Magnetic moments of LiV2O5 (Pmn21)

The starting structure is Materials Project mp-555869.

VASP relaxed the atoms and the lattice in PBE+U, with PBE PAW potentials (Li_sv, O, V_pv), a 520 eV cutoff, Gaussian smearing of 0.05 eV, U = 3.25 eV on V d and 5×6×2 k-points along the computed cell's own vectors. r2SCAN was run once at that geometry, with no U, from the same starting spins. The spins are collinear and spin–orbit coupling is left out, so no moment has an orbital part. An atom's moment is the part within a sphere round it, so the atoms' moments needn't add up to the cell's. In a test, such moments on V to Ni lay typically 0.2 to 0.4 μB from measured ordered moments. In a test, a search of spin orders like the one below ended with antiparallel spins for three in four known antiferromagnets, and with parallel ones for seven in eight ferromagnets.

Computing times, on virtual CPUs of a shared server
Method | k-points | Work | Runs | Total CPU time
PBE+U (VASP) | 5×6×2 | 1 cell of 16 atoms, relaxed | 4 | 36 min
r2SCAN (VASP) | 5×6×2 | 1 cell of 16 atoms, fixed geometry | 1 | 40 min
A total includes any relaxation, mostly from another method's geometry, and further runs for band edges, spin states, other properties or references, whose cells and meshes can differ.

The PBE+U formation energy is against the pure elements, each relaxed by the same method but with no U on V. It includes the fitted corrections of Wang et al. (2021) that the Materials Project uses: −0.687 eV for each O and −1.700 eV for each V. In a test on known compounds, such values lay typically 0.05 eV per atom from measured enthalpies, and over 0.18 in one case of ten. It doesn't show whether the crystal is stable against other compounds.

The crystal is orthorhombic, Pmn21 (No. 31), with a = 3.562 Å, b = 4.944 Å, c = 11.606 Å. These and the sites are of the conventional cell, and the computed one has 16 atoms.

Element | Site | Position | Spin moment in PBE+U (μB) | Spin moment in r2SCAN (μB)
Li | 2a | 0, 0.3212, 0.3145 | 0.00 | 0.00
O | 2a | 0, 0.4716, 0.8690 | −0.08 | −0.09
O | 2a | 0, 0.3954, 0.6061 | −0.01 | −0.02
O | 2a | 0, 0.0539, 0.0684 | −0.01 | −0.01
O | 2a | 0, 0.0062, 0.4247 | 0.00 | 0.01
O | 2a | 0, 0.9640, 0.7475 | −0.03 | −0.05
V | 2a | 0, 0.1398, 0.8982 | 1.02 | 0.93
V | 2a | 0, 0.0677, 0.6005 | 0.09 | 0.20

Net spin moment of the 16-atom cell: PBE+U gives 2.00 μB, r2SCAN gives 2.00 μB
Formation energy: PBE+U gives −2.408 eV/atom
Volume: PBE+U gives 12.77 Å³ per atom

In PBE+U the state given has parallel spins, and a gap at the computed k-points. Its spins started with sizes of 3 μB on V. The crystal was first relaxed from a start with parallel spins, and one other pattern of signs was then tried at that geometry. The first state is the one given. The other had antiparallel spins that cancel, and lay within 1 meV per atom of V of it, above or below. So small a difference leaves the true order open. The relaxation kept the symmetry of the atoms and their starting spins. Any distortions of under 0.02 Å were then averaged out. The crystal started in the space group Pm and ended in Pmn21.